Pb4Se5S3 (Cm)

Pb4Se5S3 was derived from SnS2 (Fd-3m) by replacing Sn by Pb, then replacing 62.5% of the S by Se in an ordered pattern.

How was it computed?
We optimised the atoms and lattice with plane-wave r2SCAN in our DFT code, keeping the symmetry. For comparison we relaxed it with PBEsol (our DFT code) and the machine-learned potential PET-OMat-S.

Computing times, on virtual CPUs of a shared AMD EPYC server
Method | k-points | One run
r2SCAN (our DFT code) | 6×6×6 | 3.6 min on 2 CPUs
PBEsol (our DFT code) | 6×6×6 | 3.5 min on 1 CPU
rSCAN (VASP) | 6×6×6 | not given
mTASK (VASP) | 6×6×6 | not given
HSE06 (our DFT code) | 6×6×6 | 1.8 min on 16 CPUs
PET-OMat-S | n/a | under 1 s on 1 CPU
One run is the wall time to compute the 12-atom cell from scratch, at fixed geometry with those k-points, plus any analysis of its bands, orbitals and charges, which differs between methods.

The formation energy's elemental references include the S8 molecule. The density of states is a broadened average over interpolated bands, and can be 20% or more from the value at the Fermi level itself.

Where are the atoms?
{"space_group": "Cm (No. 8)", "abc_angstrom": [13.581, 7.748, 7.963], "angles": [90, 125.23, 90], "sites": [["Se", "4b", 0.3794, 0.2574, 0.8771], ["Se", "4b", 0.3718, 0.2581, 0.3701], ["Se", "2a", 0.1223, 0, 0.8764], ["S", "2a", 0.6209, 0, 0.3828], ["S", "2a", 0.6196, 0, 0.8546], ["S", "2a", 0.1319, 0, 0.3943], ["Pb", "4b", 0.1251, 0.251, 0.6239], ["Pb", "2a", 0.3755, 0, 0.6232], ["Pb", "2a", 0.377, 0, 0.1263]]}

What is known of its stability?
At 0 K, r2SCAN finds no imaginary vibration at the zone centre, though PBEsol finds a vibration that is very soft or unstable.

What does the calculation predict?
Method | Formation energy (eV/atom) | Volume per atom (Å³) | Bulk modulus (GPa) | Density of states within 0.4 eV of E_F (states/eV per atom)
r2SCAN | −0.106 | 28.52 | n/a | 0.51
PBEsol | −0.003 | 26.85 | n/a | 0.55
PET-OMat-S | −0.008 | 28.89 | 28 | n/a

It has no band gap in r2SCAN, and the states at the Fermi level are mainly Se p and S p. PBEsol in the program VASP has no result, as it relaxes the crystal to another structure.